Relaxed structures: Cu4O3

The amount of Be in Cu4O3 was varied, by putting it in place of one Cu atom (4-fold site) in cells of 28 and 14 atoms. In each cell the atoms and the lattice relaxed.

Cu4O3 (I41/amd), spin-polarized, relaxed in HSEsol:
{"group": "I4_1/amd", "origin": 2, "cell": {"a": 5.76, "c": 9.783}, "sites": [["Cu", "8c", 0, 0, 0], ["Cu", "8d", 0, 0, 0.5], ["O", "4b", 0, 0.25, 0.375], ["O", "8e", 0, 0.25, 0.1142]]}

Be substituting for Cu (4-fold site) in Cu4O3 (I41/amd), 6.25% Be, spin-polarized, relaxed in r2SCAN:
28
Lattice="-2.8969 -2.8818 -4.8952 -2.8995 -2.8223 4.8604 -5.7969 5.7042 0.038" pbc="T T T"
Cu -2.961 -1.46 -3.611
O -8.709 2.801 -2.472
O -5.818 0.017 -2.308
Cu -4.339 -2.934 -1.178
Cu -7.273 0.044 -1.195
Cu -4.347 -0.007 -1.218
Cu -7.246 2.845 -1.199
O -2.877 -0.032 -0.129
O -8.718 0.143 -0.067
O -8.714 -2.812 -0.024
O -5.81 -2.868 0.115
O -8.673 2.67 0.129
O -5.782 2.888 0.074
Cu -2.88 -1.496 1.222
Cu -5.797 -1.419 1.212
Cu -8.714 -1.341 1.202
Be -8.695 1.434 1.231
Cu -5.733 1.445 1.175
Cu -2.899 1.434 1.229
Cu -5.797 4.286 1.248
O -5.783 0.031 2.309
O -8.717 0.197 2.333
O -2.88 -0.025 2.448
O -8.673 2.724 2.529
Cu -4.321 -2.881 3.619
Cu -7.255 0.097 3.602
Cu -4.348 0.022 3.66
Cu -7.247 2.874 3.679

Be substituting for Cu (4-fold site) in Cu4O3 (I41/amd), 6.25% Be, spin-polarized, relaxed in PBEsol (doubtful):
28
Lattice="-2.9167 -2.9142 -4.8689 -2.9051 -2.7872 4.7867 -5.8075 5.6865 0.0687" pbc="T T T"
Cu -2.99 -1.471 -3.594
O -8.738 2.763 -2.457
O -5.821 0 -2.307
Cu -4.347 -2.949 -1.198
Cu -1.456 -0.093 -1.227
Cu -7.269 0.05 -1.197
Cu -4.362 -0.021 -1.212
Cu -7.266 2.822 -1.178
O -8.75 -2.793 -0.057
O -2.904 -0.043 -0.117
O -8.734 0.166 -0.103
O -5.84 -2.846 0.07
O -8.707 2.676 0.141
O -5.794 2.881 0.102
Cu -8.722 -1.317 1.147
Cu -2.908 -1.513 1.216
Cu -5.815 -1.415 1.181
Be -8.719 1.428 1.216
Cu -5.735 1.428 1.17
Cu -2.904 1.436 1.222
Cu -5.808 4.279 1.257
O -5.79 0.016 2.293
O -8.73 0.18 2.291
O -2.88 -0.037 2.42
O -8.703 2.691 2.535
Cu -4.357 0.042 3.616
Cu -7.283 0.119 3.561
Cu -7.26 2.885 3.65

Be substituting for Cu (4-fold site) in Cu4O3 (I41/amd), 6.25% Be, spin-polarized, relaxed in HSE06:
28
Lattice="-2.9164 -2.9013 -4.9147 -2.9098 -2.8348 4.8705 -5.823 5.7325 0.0365" pbc="T T T"
Cu -2.944 -1.475 -3.635
O -8.747 2.811 -2.479
O -5.842 0.015 -2.334
Cu -4.36 -2.951 -1.189
Cu -1.434 -0.062 -1.243
Cu -7.305 0.042 -1.209
Cu -4.369 -0.01 -1.226
Cu -7.281 2.857 -1.208
O -2.896 -0.035 -0.118
O -8.759 0.131 -0.076
O -8.759 -2.831 -0.036
O -5.837 -2.882 0.097
O -8.718 2.681 0.123
O -5.815 2.902 0.063
Cu -2.897 -1.505 1.226
Cu -5.824 -1.427 1.209
Cu -8.752 -1.349 1.193
Be -8.736 1.439 1.227
Cu -2.911 1.441 1.231
Cu -5.795 1.455 1.183
Cu -5.823 4.307 1.25
O -5.811 0.028 2.322
O -8.754 0.197 2.332
O -2.889 -0.023 2.455
O -8.713 2.747 2.531
Cu -7.289 0.097 3.607
Cu -4.366 0.024 3.667
Cu -7.277 2.89 3.685

Be substituting for Cu (4-fold site) in Cu4O3 (I41/amd), 6.25% Be, spin-polarized, relaxed in HSEsol:
28
Lattice="-2.8807 -2.8563 -4.8705 -2.8695 -2.8089 4.8346 -5.7455 5.66 0.0227" pbc="T T T"
Cu -2.91 -1.449 -3.608
O -8.632 2.785 -2.471
O -5.768 0.015 -2.318
Cu -4.303 -2.908 -1.18
Cu -1.413 -0.057 -1.236
Cu -7.212 0.041 -1.2
Cu -4.312 -0.008 -1.218
Cu -7.185 2.822 -1.207
O -2.857 -0.031 -0.118
O -8.647 0.127 -0.072
O -8.645 -2.8 -0.033
O -5.762 -2.849 0.095
O -8.603 2.653 0.104
O -5.738 2.859 0.057
Cu -2.857 -1.485 1.212
Cu -5.747 -1.412 1.199
Cu -8.638 -1.34 1.186
Be -8.62 1.418 1.211
Cu -5.715 1.433 1.172
Cu -2.872 1.42 1.217
Cu -5.745 4.25 1.229
O -5.732 0.025 2.303
O -8.637 0.182 2.317
O -2.849 -0.025 2.431
O -8.593 2.708 2.493
Cu -4.307 0.016 3.634
Cu -7.191 0.083 3.578
Cu -7.18 2.846 3.646

Be substituting for Cu (4-fold site) in Cu4O3 (I41/amd), 12.5% Be, spin-polarized, relaxed in r2SCAN:
14
Lattice="-0.0001 -5.599 -0.2967 -5.8785 0.0001 -0.0001 2.9393 -3.0558 -5.0244" pbc="T T T"
O -2.953 -5.693 -5.114
O -0.014 -6.034 -5.019
Be -0.014 -7.459 -4.322
Cu -2.953 -7.132 -4.016
Cu -2.953 -4.336 -3.869
Cu -0.014 -4.455 -3.815
O -0.014 -2.767 -2.716
O -2.953 -2.975 -2.625
O -0.014 -5.708 -2.451
Cu -4.433 -5.618 -1.441
Cu -1.473 -5.618 -1.441
Cu -4.429 -2.816 -1.365
Cu -1.477 -2.816 -1.365
O -2.953 -5.569 -0.393

Be substituting for Cu (4-fold site) in Cu4O3 (I41/amd), 12.5% Be, spin-polarized, relaxed in PBEsol (doubtful):
14
Lattice="-0.0001 -5.5041 -0.3405 -5.9285 0.0002 -0.0001 2.9643 -3.0437 -5.0191" pbc="T T T"
O -2.978 -5.62 -5.142
O -0.014 -5.905 -5.023
Be -0.014 -7.336 -4.345
Cu -2.978 -7.057 -4.058
Cu -2.978 -4.297 -3.882
Cu -0.014 -4.404 -3.827
O -0.014 -2.798 -2.731
O -2.978 -2.976 -2.616
O -0.014 -5.676 -2.483
Cu -4.478 -5.533 -1.477
Cu -1.479 -5.533 -1.477
Cu -4.467 -2.772 -1.38
Cu -1.49 -2.772 -1.38
O -2.978 -5.443 -0.452

Be substituting for Cu (4-fold site) in Cu4O3 (I41/amd), 12.5% Be, spin-polarized, relaxed in HSE06:
14
Lattice="-0.0001 -5.6471 -0.2501 -5.8999 0.0001 -0.0001 2.9499 -3.0408 -5.0157" pbc="T T T"
O -2.964 -5.721 -5.094
O -0.014 -6.081 -4.988
Be -0.014 -7.508 -4.282
Cu -2.964 -7.157 -3.964
Cu -0.014 -4.465 -3.793
Cu -2.964 -4.342 -3.847
O -0.014 -2.746 -2.705
O -2.964 -2.958 -2.601
O -0.014 -5.664 -2.397
Cu -4.442 -5.654 -1.397
Cu -1.486 -5.654 -1.397
Cu -4.448 -2.837 -1.35
Cu -1.48 -2.837 -1.35
O -2.964 -5.655 -0.338

Be substituting for Cu (4-fold site) in Cu4O3 (I41/amd), 12.5% Be, spin-polarized, relaxed in HSEsol:
14
Lattice="-0.0001 -5.5728 -0.2414 -5.809 0.0001 -0.0001 2.9045 -2.995 -4.968" pbc="T T T"
O -2.918 -5.641 -5.038
O -0.014 -5.968 -4.946
Be -0.014 -7.379 -4.211
Cu -2.918 -7.061 -3.92
Cu -0.014 -4.396 -3.758
Cu -2.918 -4.282 -3.806
O -0.014 -2.726 -2.665
O -2.918 -2.919 -2.576
O -0.014 -5.63 -2.4
Cu -4.375 -5.584 -1.385
Cu -1.462 -5.584 -1.385
Cu -4.377 -2.797 -1.331
Cu -1.459 -2.797 -1.331
O -2.918 -5.561 -0.323
